Computed properties of ScAl6BN8 (P3m1)

ScAl6BN8 was derived from InAl6BN8 (P3m1; itself made from AlN by substitution) by replacing In by Sc.

How was it computed?
The geometry is from HSE06 (our DFT code, 420 eV cutoff) under symmetry constraints. Values from r2SCAN (our DFT code) and the machine-learned potential PET-OMat-S follow a separate relaxation.

Computing times, on virtual CPUs of a shared AMD EPYC server
Method | k-points | One run
HSE06 (our DFT code) | 10×10×1 | 68 s on 2 CPUs
r2SCAN (our DFT code) | 10×10×1 | 31 s on 1 CPU
SCAN (GPAW) | 10×10×1 | not given
DD-r2SCANH (VASP) | 5×5×1 | not given
HSE06+BSE (VASP) | 9×9×1 | not given
PET-OMat-S | n/a | under 1 s on 1 CPU
One run is the wall time to compute the 16-atom cell from scratch, at fixed geometry with those k-points, plus any analysis of its bands, orbitals and charges, which differs between methods. One run of DD-r2SCANH (VASP) leaves out the run for its permittivity. The time of a method with +BSE in its name includes its semilocal bands and screening, but not the run whose gap it borrows.

A machine-learned potential finds that this structure, once disturbed, distorts and gains at least 73 meV per atom.

Where are the atoms?
Trigonal, P3m1 (No. 156), with a = 3.091 Å, c = 19.931 Å
B 1b (1/3, 2/3, 0.8833)
N 1b (1/3, 2/3, 0.2066), 1a (0, 0, 0.0812), 1b (1/3, 2/3, 0.4810), 1a (0, 0, 0.3309), 1b (1/3, 2/3, 0.7321), 1a (0, 0, 0.6070), 1b (1/3, 2/3, 0.9586), 1a (0, 0, 0.8581)
Al 1b (1/3, 2/3, 0.1118), 1a (0, 0, 0.2369), 1a (0, 0, 0.5123), 1b (1/3, 2/3, 0.6373), 1a (0, 0, 0.7624), 1a (0, 0, 0.9863)
Sc 1b (1/3, 2/3, 0.3739)

What does the calculation predict?
Band gap (eV): HSE06 gives 4.00, r2SCAN gives 3.17
Formation energy (eV/atom): HSE06 gives −1.316, r2SCAN gives −1.433, PET-OMat-S gives −1.284
Volume per atom (Å³): HSE06 gives 10.31, r2SCAN gives 10.35, PET-OMat-S gives 10.56
Harmonic-mean electron mass (m_e): HSE06 gives 1.228, r2SCAN gives 1.213

In HSE06 the gap is indirect. Excitons were added by the Bethe-Salpeter equation (HSE06+BSE, in VASP), on PBEsol bands moved rigidly to the gap of HSE06. In tests, such excitons' binding energies lay up to 35% above those of published calculations. The ions are held still. In a polar crystal their screening weakens the real binding, at times severalfold if it is well under 1 eV. The equation's k-mesh and limited bands can put its refractive index 5% off, or 10% near the absorption edge. HSE06's gap is often 1 to 3 eV too narrow in a wide-gap crystal, and about 1 eV in a thin film, which puts the excitons too low by as much, and an index up to 15% too high. In HSE06+BSE, the lowest direct exciton's binding energy is 0.51 eV, the lowest bright exciton's energy is 3.67 eV and the mean refractive index at 589 nm is 2.35. The binding energy counts from the smallest direct gap, and that exciton is bright.

What is known of its stability?
At 0 K, PBEsol in our DFT code finds no imaginary vibration at the zone centre, though PET-OMat-S finds it unstable against strain.